Relaxed structures: ScCuS2

In ScCuS2, every Cu atom was replaced by Li, Na or Ag. Each began in the structure of ScCuS2, and the atoms and the lattice relaxed within its symmetry.

ScCuS2 (R-3m), relaxed in r2SCAN (our DFT code):
{"group": "R-3m", "cell": {"a": 3.791, "c": 20.954}, "sites": [["Cu", "3a", 0, 0, 0], ["S", "6c", 0, 0, 0.1011], ["Sc", "3b", 0, 0, 0.5]]}

ScCuS2 (R-3m), relaxed in optB86b-vdW (VASP):
{"group": "R-3m", "cell": {"a": 3.76, "c": 21.091}, "sites": [["Cu", "3a", 0, 0, 0], ["S", "6c", 0, 0, 0.1011], ["Sc", "3b", 0, 0, 0.5]]}

ScLiS2 (R-3m), unstable to distortion according to a learned potential, relaxed in r2SCAN (our DFT code):
{"group": "R-3m", "cell": {"a": 3.798, "c": 21.799}, "sites": [["Li", "3a", 0, 0, 0], ["S", "6c", 0, 0, 0.1031], ["Sc", "3b", 0, 0, 0.5]]}

ScLiS2 (R-3m), unstable to distortion according to a learned potential, relaxed in PBEsol (our DFT code):
{"group": "R-3m", "cell": {"a": 3.751, "c": 21.722}, "sites": [["Li", "3a", 0, 0, 0], ["S", "6c", 0, 0, 0.1031], ["Sc", "3b", 0, 0, 0.5]]}

ScLiS2 (R-3m), unstable to distortion according to a learned potential, relaxed in optB86b-vdW (VASP):
{"group": "R-3m", "cell": {"a": 3.771, "c": 21.878}, "sites": [["Li", "3a", 0, 0, 0], ["S", "6c", 0, 0, 0.1029], ["Sc", "3b", 0, 0, 0.5]]}

ScNaS2 (R-3m), unstable to distortion according to a learned potential, relaxed in r2SCAN (our DFT code):
{"group": "R-3m", "cell": {"a": 3.823, "c": 23.579}, "sites": [["Na", "3a", 0, 0, 0], ["S", "6c", 0, 0, 0.1083], ["Sc", "3b", 0, 0, 0.5]]}

ScNaS2 (R-3m), unstable to distortion according to a learned potential, relaxed in PBEsol (our DFT code):
{"group": "R-3m", "cell": {"a": 3.779, "c": 23.477}, "sites": [["Na", "3a", 0, 0, 0], ["S", "6c", 0, 0, 0.1083], ["Sc", "3b", 0, 0, 0.5]]}

ScNaS2 (R-3m), unstable to distortion according to a learned potential, relaxed in optB86b-vdW (VASP):
{"group": "R-3m", "cell": {"a": 3.796, "c": 23.638}, "sites": [["Na", "3a", 0, 0, 0], ["S", "6c", 0, 0, 0.1081], ["Sc", "3b", 0, 0, 0.5]]}

ScAgS2 (R-3m), relaxed in r2SCAN (our DFT code):
{"group": "R-3m", "cell": {"a": 3.775, "c": 22.365}, "sites": [["Ag", "3a", 0, 0, 0], ["S", "6c", 0, 0, 0.105], ["Sc", "3b", 0, 0, 0.5]]}

ScAgS2 (R-3m), relaxed in PBEsol (our DFT code):
{"group": "R-3m", "cell": {"a": 3.729, "c": 22.151}, "sites": [["Ag", "3a", 0, 0, 0], ["S", "6c", 0, 0, 0.1046], ["Sc", "3b", 0, 0, 0.5]]}

ScAgS2 (R-3m), relaxed in optB86b-vdW (VASP):
{"group": "R-3m", "cell": {"a": 3.742, "c": 22.41}, "sites": [["Ag", "3a", 0, 0, 0], ["S", "6c", 0, 0, 0.1047], ["Sc", "3b", 0, 0, 0.5]]}

ScNaS2 (R-3m), held on the lattice of ScCuS2, relaxed in r2SCAN (our DFT code):
{"group": "R-3m", "cell": {"a": 3.791, "c": 20.953}, "sites": [["Na", "3a", 0, 0, 0], ["S", "6c", 0, 0, 0.1093], ["Sc", "3b", 0, 0, 0.5]]}

ScNaS2 (R-3m), held on the lattice of ScCuS2, relaxed in PBEsol (our DFT code):
{"group": "R-3m", "cell": {"a": 3.744, "c": 20.853}, "sites": [["Na", "3a", 0, 0, 0], ["S", "6c", 0, 0, 0.1094], ["Sc", "3b", 0, 0, 0.5]]}

ScNaS2 (R-3m), held on the lattice of ScCuS2, relaxed in optB86b-vdW (VASP):
{"group": "R-3m", "cell": {"a": 3.76, "c": 21.091}, "sites": [["Na", "3a", 0, 0, 0], ["S", "6c", 0, 0, 0.1089], ["Sc", "3b", 0, 0, 0.5]]}
